Relaxed structures: U2RuGa8

A uniaxial stress strained U2RuGa8 along [001]. Positive strain is tensile. The atoms and the rest of the lattice relaxed, so that the only stress is the imposed one.

U2RuGa8 (P4/mmm), spin-polarized, not the ground state, relaxed in PBEsol (VASP):
{"group": "P4/mmm", "cell": {"a": 4.245, "c": 10.866}, "sites": [["Ga", "2e", 0, 0.5, 0.5], ["Ga", "2h", 0.5, 0.5, 0.3085], ["Ga", "4i", 0, 0.5, 0.1239], ["Ru", "1a", 0, 0, 0], ["U", "2g", 0, 0, 0.3088]]}

U2RuGa8 (P4/mmm), spin-polarized, not the ground state, relaxed in LDA (our DFT code) (doubtful):
{"group": "P4/mmm", "cell": {"a": 4.204, "c": 10.757}, "sites": [["Ga", "2e", 0, 0.5, 0.5], ["Ga", "2h", 0.5, 0.5, 0.3086], ["Ga", "4i", 0, 0.5, 0.1242], ["Ru", "1a", 0, 0, 0], ["U", "2g", 0, 0, 0.3081]]}

U2RuGa8 (P4/mmm), spin-polarized, not the ground state, relaxed in r2SCAN (VASP) (doubtful):
{"group": "P4/mmm", "cell": {"a": 4.291, "c": 11.142}, "sites": [["Ga", "2e", 0, 0.5, 0.5], ["Ga", "2h", 0.5, 0.5, 0.3062], ["Ga", "4i", 0, 0.5, 0.1204], ["Ru", "1a", 0, 0, 0], ["U", "2g", 0, 0, 0.3079]]}

U2RuGa8 (P4/mmm), spin-polarized, not the ground state, relaxed in HSE06 (our DFT code) (doubtful):
{"group": "P4/mmm", "cell": {"a": 4.298, "c": 11.232}, "sites": [["Ga", "2e", 0, 0.5, 0.5], ["Ga", "2h", 0.5, 0.5, 0.3067], ["Ga", "4i", 0, 0.5, 0.1189], ["Ru", "1a", 0, 0, 0], ["U", "2g", 0, 0, 0.3075]]}

U2RuGa8 (P4/mmm), +0.8% uniaxial strain along [001], spin-polarized, not the ground state, relaxed in PBEsol (VASP):
{"group": "P4/mmm", "cell": {"a": 4.234, "c": 10.953}, "sites": [["Ga", "2e", 0, 0.5, 0.5], ["Ga", "2h", 0.5, 0.5, 0.3085], ["Ga", "4i", 0, 0.5, 0.1238], ["Ru", "1a", 0, 0, 0], ["U", "2g", 0, 0, 0.3089]]}

U2RuGa8 (P4/mmm), +0.8% uniaxial strain along [001], spin-polarized, not the ground state, relaxed in LDA (our DFT code) (doubtful):
{"group": "P4/mmm", "cell": {"a": 4.194, "c": 10.845}, "sites": [["Ga", "2e", 0, 0.5, 0.5], ["Ga", "2h", 0.5, 0.5, 0.3083], ["Ga", "4i", 0, 0.5, 0.1241], ["Ru", "1a", 0, 0, 0], ["U", "2g", 0, 0, 0.3084]]}

U2RuGa8 (P4/mmm), +0.8% uniaxial strain along [001], spin-polarized, not the ground state, relaxed in r2SCAN (VASP) (doubtful):
{"group": "P4/mmm", "cell": {"a": 4.281, "c": 11.233}, "sites": [["Ga", "2e", 0, 0.5, 0.5], ["Ga", "2h", 0.5, 0.5, 0.3061], ["Ga", "4i", 0, 0.5, 0.1202], ["Ru", "1a", 0, 0, 0], ["U", "2g", 0, 0, 0.3079]]}

U2RuGa8 (P4/mmm), +0.8% uniaxial strain along [001], spin-polarized, not the ground state, relaxed in HSE06 (our DFT code) (doubtful):
{"group": "P4/mmm", "cell": {"a": 4.29, "c": 11.322}, "sites": [["Ga", "2e", 0, 0.5, 0.5], ["Ga", "2h", 0.5, 0.5, 0.3066], ["Ga", "4i", 0, 0.5, 0.1187], ["Ru", "1a", 0, 0, 0], ["U", "2g", 0, 0, 0.3075]]}

U2RuGa8 (P4/mmm), +1.6% uniaxial strain along [001], spin-polarized, not the ground state, relaxed in PBEsol (VASP):
{"group": "P4/mmm", "cell": {"a": 4.223, "c": 11.04}, "sites": [["Ga", "2e", 0, 0.5, 0.5], ["Ga", "2h", 0.5, 0.5, 0.3085], ["Ga", "4i", 0, 0.5, 0.1237], ["Ru", "1a", 0, 0, 0], ["U", "2g", 0, 0, 0.3089]]}

U2RuGa8 (P4/mmm), +1.6% uniaxial strain along [001], spin-polarized, not the ground state, relaxed in LDA (our DFT code) (doubtful):
{"group": "P4/mmm", "cell": {"a": 4.184, "c": 10.931}, "sites": [["Ga", "2e", 0, 0.5, 0.5], ["Ga", "2h", 0.5, 0.5, 0.3082], ["Ga", "4i", 0, 0.5, 0.124], ["Ru", "1a", 0, 0, 0], ["U", "2g", 0, 0, 0.3086]]}

U2RuGa8 (P4/mmm), +1.6% uniaxial strain along [001], spin-polarized, not the ground state, relaxed in r2SCAN (VASP) (doubtful):
{"group": "P4/mmm", "cell": {"a": 4.272, "c": 11.322}, "sites": [["Ga", "2e", 0, 0.5, 0.5], ["Ga", "2h", 0.5, 0.5, 0.3062], ["Ga", "4i", 0, 0.5, 0.12], ["Ru", "1a", 0, 0, 0], ["U", "2g", 0, 0, 0.3078]]}

U2RuGa8 (P4/mmm), +1.6% uniaxial strain along [001], spin-polarized, not the ground state, relaxed in HSE06 (our DFT code) (doubtful):
{"group": "P4/mmm", "cell": {"a": 4.282, "c": 11.412}, "sites": [["Ga", "2e", 0, 0.5, 0.5], ["Ga", "2h", 0.5, 0.5, 0.3063], ["Ga", "4i", 0, 0.5, 0.1185], ["Ru", "1a", 0, 0, 0], ["U", "2g", 0, 0, 0.3074]]}

U2RuGa8 (P4/mmm), +2.4% uniaxial strain along [001], spin-polarized, not the ground state, relaxed in PBEsol (VASP):
{"group": "P4/mmm", "cell": {"a": 4.213, "c": 11.127}, "sites": [["Ga", "2e", 0, 0.5, 0.5], ["Ga", "2h", 0.5, 0.5, 0.3084], ["Ga", "4i", 0, 0.5, 0.1236], ["Ru", "1a", 0, 0, 0], ["U", "2g", 0, 0, 0.309]]}

U2RuGa8 (P4/mmm), +2.4% uniaxial strain along [001], spin-polarized, not the ground state, relaxed in LDA (our DFT code) (doubtful):
{"group": "P4/mmm", "cell": {"a": 4.174, "c": 11.017}, "sites": [["Ga", "2e", 0, 0.5, 0.5], ["Ga", "2h", 0.5, 0.5, 0.3081], ["Ga", "4i", 0, 0.5, 0.1239], ["Ru", "1a", 0, 0, 0], ["U", "2g", 0, 0, 0.3087]]}

U2RuGa8 (P4/mmm), +2.4% uniaxial strain along [001], spin-polarized, not the ground state, relaxed in r2SCAN (VASP) (doubtful):
{"group": "P4/mmm", "cell": {"a": 4.264, "c": 11.411}, "sites": [["Ga", "2e", 0, 0.5, 0.5], ["Ga", "2h", 0.5, 0.5, 0.3062], ["Ga", "4i", 0, 0.5, 0.1199], ["Ru", "1a", 0, 0, 0], ["U", "2g", 0, 0, 0.3079]]}

U2RuGa8 (P4/mmm), +2.4% uniaxial strain along [001], spin-polarized, not the ground state, relaxed in HSE06 (our DFT code) (doubtful):
{"group": "P4/mmm", "cell": {"a": 4.275, "c": 11.502}, "sites": [["Ga", "2e", 0, 0.5, 0.5], ["Ga", "2h", 0.5, 0.5, 0.306], ["Ga", "4i", 0, 0.5, 0.1182], ["Ru", "1a", 0, 0, 0], ["U", "2g", 0, 0, 0.3074]]}

U2RuGa8 (P4/mmm), +2.4% uniaxial strain along [001], other dimensions held, spin-polarized, not the ground state, relaxed in PBEsol (VASP):
{"group": "P4/mmm", "cell": {"a": 4.245, "c": 11.127}, "sites": [["Ga", "2e", 0, 0.5, 0.5], ["Ga", "2h", 0.5, 0.5, 0.3082], ["Ga", "4i", 0, 0.5, 0.1231], ["Ru", "1a", 0, 0, 0], ["U", "2g", 0, 0, 0.3086]]}

U2RuGa8 (P4/mmm), +2.4% uniaxial strain along [001], other dimensions held, spin-polarized, not the ground state, relaxed in LDA (our DFT code):
{"group": "P4/mmm", "cell": {"a": 4.204, "c": 11.017}, "sites": [["Ga", "2e", 0, 0.5, 0.5], ["Ga", "2h", 0.5, 0.5, 0.3078], ["Ga", "4i", 0, 0.5, 0.1235], ["Ru", "1a", 0, 0, 0], ["U", "2g", 0, 0, 0.3084]]}

U2RuGa8 (P4/mmm), +2.4% uniaxial strain along [001], other dimensions held, spin-polarized, not the ground state, relaxed in r2SCAN (VASP) (doubtful):
{"group": "P4/mmm", "cell": {"a": 4.291, "c": 11.411}, "sites": [["Ga", "2e", 0, 0.5, 0.5], ["Ga", "2h", 0.5, 0.5, 0.3059], ["Ga", "4i", 0, 0.5, 0.1193], ["Ru", "1a", 0, 0, 0], ["U", "2g", 0, 0, 0.3075]]}

U2RuGa8 (P4/mmm), +2.4% uniaxial strain along [001], other dimensions held, spin-polarized, not the ground state, relaxed in HSE06 (our DFT code) (doubtful):
{"group": "P4/mmm", "cell": {"a": 4.298, "c": 11.502}, "sites": [["Ga", "2e", 0, 0.5, 0.5], ["Ga", "2h", 0.5, 0.5, 0.3058], ["Ga", "4i", 0, 0.5, 0.1179], ["Ru", "1a", 0, 0, 0], ["U", "2g", 0, 0, 0.3071]]}
